Relaxed structures: TiSn3Se8

One point defect at a time was put into TiSn3Se8: Se vacancy (site 1 of 4); Sn vacancy (site 2 of 2); Cu interstitial. The perfect cell has 36 atoms. Its lattice was held, and the atoms relaxed.

TiSn3Se8 (P-3m1), relaxed in PBE+D3(BJ) (GPAW):
{"group": "P-3m1", "cell": {"a": 3.761, "c": 23.829}, "sites": [["Se", "2d", "1/3", "2/3", 0.0679], ["Se", "2d", "1/3", "2/3", 0.3244], ["Se", "2d", "1/3", "2/3", 0.5603], ["Se", "2d", "1/3", "2/3", 0.8114], ["Sn", "1a", 0, 0, 0], ["Sn", "2c", 0, 0, 0.2565], ["Ti", "1b", 0, 0, 0.5]]}

A neutral Se vacancy (site 1 of 4) in TiSn3Se8 (P-3m1), 36-atom cell, relaxed in PBE+D3(BJ) (GPAW):
35
Lattice="5.6416 3.2572 0 5.6416 -3.2572 0 0 0 -23.8294" pbc="T T T"
Sn 3.975 -0.094 -23.613
Sn 7.548 0.232 -23.613
Se 4.033 2.328 -22.506
Se 5.833 -1.147 -22.137
Se 1.923 -0.889 -22.137
Se 3.91 -2.093 -19.376
Se 2.041 1.178 -19.365
Se 5.784 1.175 -19.376
Sn 0.135 0.078 -17.757
Sn 3.904 0.08 -17.752
Sn 7.662 0.084 -17.752
Se 2.011 -1.009 -16.14
Se 5.773 -1.012 -16.14
Se 3.891 2.246 -16.133
Se 1.841 1.063 -13.349
Se 5.601 1.061 -13.348
Se 9.361 1.063 -13.348
Ti 0.012 0.007 -11.915
Ti 3.773 0.007 -11.908
Ti 7.534 0.007 -11.908
Se 5.59 -1.118 -10.469
Se 3.711 2.143 -10.47
Se 7.468 2.143 -10.469
Se 1.721 0.993 -7.691
Se 5.457 0.96 -7.675
Se 9.201 0.988 -7.675
Sn 5.453 3.148 -6.104
Sn 3.568 -0.104 -6.046
Sn 7.336 -0.115 -6.046
Se 5.46 -1.238 -4.453
Se 7.299 2.09 -4.453
Se 3.575 2.064 -4.423
Se 3.459 -1.985 -1.662
Se 5.652 0.731 -1.662
Sn 0.234 0.135 -0.562

A neutral Sn vacancy (site 2 of 2) in TiSn3Se8 (P-3m1), 36-atom cell, relaxed in PBE+D3(BJ) (GPAW):
35
Lattice="5.6416 3.2572 0 5.6416 -3.2572 0 0 0 -23.8294" pbc="T T T"
Sn 7.617 -0.205 -23.795
Se 5.325 -1.543 -22.734
Se 6.946 2.153 -22.748
Se 3.454 1.994 -21.92
Se 7.075 -2.42 -19.554
Se 8.995 0.889 -19.55
Se 5.263 0.844 -19.549
Sn 3.379 -0.218 -17.922
Sn 7.134 -0.207 -17.92
Sn 10.915 -0.203 -17.9
Se 5.278 -1.274 -16.282
Se 9.038 -1.287 -16.325
Se 7.17 1.966 -16.282
Se 7.496 -2.182 -13.352
Se 5.614 1.075 -13.348
Se 9.377 1.073 -13.348
Ti 0.054 -0.03 -11.907
Ti 3.814 -0.029 -11.901
Ti 7.577 -0.03 -11.904
Se 5.63 -1.099 -10.461
Se 3.749 2.159 -10.457
Se 7.509 2.161 -10.461
Se 4.072 -1.954 -7.528
Se 7.846 -1.956 -7.486
Se 5.966 1.286 -7.529
Sn 5.97 -3.04 -5.911
Sn 4.109 0.222 -5.891
Sn 7.864 0.233 -5.886
Se 2.249 -0.872 -4.259
Se 5.981 -0.829 -4.262
Se 9.812 -0.822 -4.257
Se 7.789 -1.962 -1.891
Se 4.298 -2.119 -1.063
Se 5.919 1.578 -1.077
Sn 3.627 0.24 -0.016

A neutral Cu interstitial in TiSn3Se8 (P-3m1), 36-atom cell, relaxed in PBE+D3(BJ) (GPAW):
37
Lattice="5.6416 3.2572 0 5.6416 -3.2572 0 0 0 -23.8294" pbc="T T T"
Sn 5.645 -3.224 -23.48
Sn 3.789 -0.009 -23.48
Sn 7.5 -0.009 -23.478
Se 1.885 -1.08 -21.893
Se 5.645 -1.081 -21.865
Se 9.407 -1.08 -21.893
Se 3.77 -2.163 -19.222
Se 7.534 -2.163 -19.222
Se 5.652 1.096 -19.222
Sn 5.653 -3.246 -17.599
Sn 3.773 0.01 -17.599
Sn 7.533 0.01 -17.599
Se 1.894 -1.075 -15.996
Se 5.655 -1.075 -15.994
Se 9.416 -1.075 -15.996
Se 3.798 -2.147 -13.339
Se 7.556 -2.147 -13.339
Se 5.677 1.108 -13.339
Ti 3.755 0.005 -11.907
Ti 7.525 0.005 -11.906
Ti 5.64 3.255 -11.907
Se 1.915 -1.062 -10.47
Se 5.676 -1.062 -10.473
Se 9.437 -1.063 -10.47
Se 3.817 -2.136 -7.83
Se 7.53 -2.136 -7.828
Se 5.674 1.08 -7.828
Sn 3.729 0.058 -6.234
Sn 7.619 0.059 -6.235
Sn 5.673 3.206 -6.234
Se 5.673 -1.064 -4.722
Se 1.912 -1.064 -4.554
Se 9.434 -1.065 -4.554
Cu 5.643 -1.081 -2.453
Se 3.771 -2.163 -1.366
Se 7.522 -2.162 -1.364
Se 5.647 1.086 -1.364
